Computed properties of In4AgAu3As8 (P-1)

In4AgAu3As8 was built from InAuAs2 (C2/m) by replacing 25% of the Au by Ag in an ordered pattern.

VASP relaxed the cell in PBEsol, with PBE PAW potentials (As, Ag, In_d, Au), a 450 eV cutoff, Gaussian smearing of 0.1 eV. A copy was also relaxed with the machine-learned potential PET-MAD-S 1.6.

Computing times, on virtual CPUs of a shared Intel Xeon server
Method | k-points | One run
PBEsol (VASP) | 6×5×5 | 3.8 min on 8 CPUs
PET-MAD-S 1.6 | n/a | under 1 s on 1 CPU
One run is the wall time to compute the 16-atom cell from scratch, at fixed geometry with those k-points, plus any analysis of its bands, orbitals and charges, which differs between methods.

The density of states is a broadened average over interpolated bands, and can be 20% or more from the value at the Fermi level itself.

data_In4AgAu3As8
_symmetry_space_group_name_H-M 'P-1'
_symmetry_Int_Tables_number 2
_cell_length_a 6.337
_cell_length_b 7.99
_cell_length_c 8.361
_cell_angle_alpha 62.56
_cell_angle_beta 69.34
_cell_angle_gamma 71.77
loop_
_atom_site_label
_atom_site_fract_x
_atom_site_fract_y
_atom_site_fract_z
As1 0.2619 0.1165 0.0846
As2 0.0099 0.6148 0.835
As3 0.7597 0.1139 0.5857
As4 0.5089 0.6155 0.3347
In1 0.6153 0.2506 0.1266
In2 0.1279 0.2505 0.6198
Ag1 0 0 0
Au1 0.2455 0.5069 0.2476
Au2 0.5 0 0.5

Property | PBEsol | PET-MAD-S 1.6
Formation energy (eV/atom) | −0.087 | −0.102
Volume per atom (Å³) | 21.61 | 22.69
Bulk modulus (GPa) | n/a | 46
Density of states within 0.4 eV of E_F (states/eV per atom) | 0.26 | n/a

It has no band gap in PBEsol.

At 0 K, PET-MAD-S 1.6 finds no imaginary vibration in a supercell of 32 atoms.